Relaxed structures: TiFeO3

The crystal structure of TiFeO3 was changed from Cmcm to R3c or R-3. The composition was held, and the atoms and the lattice relaxed within each structure's symmetry.

TiFeO3 (Cmcm), spin-polarized, unstable to distortion according to a learned potential, relaxed in PBE (Quantum ESPRESSO):
{"group": "Cmcm", "cell": {"a": 2.884, "b": 9.462, "c": 7.256}, "sites": [["Fe", "4c", 0, 0.2429, 0.75], ["O", "4c", 0, 0.0955, 0.25], ["O", "8f", 0, 0.3683, 0.0708], ["Ti", "4a", 0, 0, 0]]}

TiFeO3 (R3c), spin-polarized, relaxed in PBE (Quantum ESPRESSO):
{"group": "R3c", "cell": {"a": 5.104, "c": 13.963}, "sites": [["Fe", "6a", 0, 0, 0.4992], ["O", "18b", 0.0109, 0.3677, 0.0615], ["Ti", "6a", 0, 0, 0.2934]]}
